Orthorhombic Cu2CdSnSeTe3 from first principles

This crystal was derived from Cu2CdSnSeTe3 (Cm) by rearranging the Se and Te atoms into a pattern of space group Ama2.

Method
VASP relaxed the cell in r2SCAN, with PBE PAW potentials (Cu, Se, Cd, Sn_d, Te), a 500 eV cutoff, Gaussian smearing of 0.1 eV. A copy was also relaxed with PBEsol (GPAW) and the machine-learned potential MACE-MPA-0.

Computing times, on virtual CPUs of a shared Intel Xeon server
Method | k-points | One run
r2SCAN (VASP) | 4×4×4 | not given
r2SCAN (GPAW) | 4×4×4 | 32 min on 8 CPUs
PBEsol (GPAW) | 4×4×4 | 3.6 min on 8 CPUs
MACE-MPA-0 | n/a | under 1 s on 1 CPU
One run is the wall time to compute the 16-atom cell from scratch, at fixed geometry with those k-points, plus any analysis of its bands, orbitals and charges, which differs between methods.

Structure
data_Cu2CdSnSeTe3
_symmetry_space_group_name_H-M 'Ama2'
_symmetry_Int_Tables_number 40
_cell_length_a 8.719
_cell_length_b 8.698
_cell_length_c 12.167
_cell_angle_alpha 90
_cell_angle_beta 90
_cell_angle_gamma 90
loop_
_atom_site_label
_atom_site_fract_x
_atom_site_fract_y
_atom_site_fract_z
Cu1 0 0 0.7412
Cu2 0 0 0.2245
Te1 0.0015 0.2468 0.3463
Cd1 0.25 0.2379 0.9933
Sn1 0.25 0.2539 0.4911
Se1 0.75 0.0097 0.1262
Te2 0.25 0.0004 0.6316

Cd has 1 Se at 2.69 and 3 Te at 2.83 to 2.84 Å; Sn has 1 Se at 2.63 and 3 Te at 2.79 Å.

Properties
Formation energy (eV/atom): r2SCAN gives −0.306, PBEsol gives −0.203, MACE-MPA-0 gives −0.271
Volume per atom (Å³): r2SCAN gives 28.83, PBEsol gives 27.99, MACE-MPA-0 gives 29.79
Bulk modulus (GPa): MACE-MPA-0 gives 42

It has no band gap in r2SCAN.

Stability
At 0 K, MACE-MPA-0 finds no imaginary vibration at the zone centre. In r2SCAN another ordering, of space group Cm, lies 6 meV/atom lower.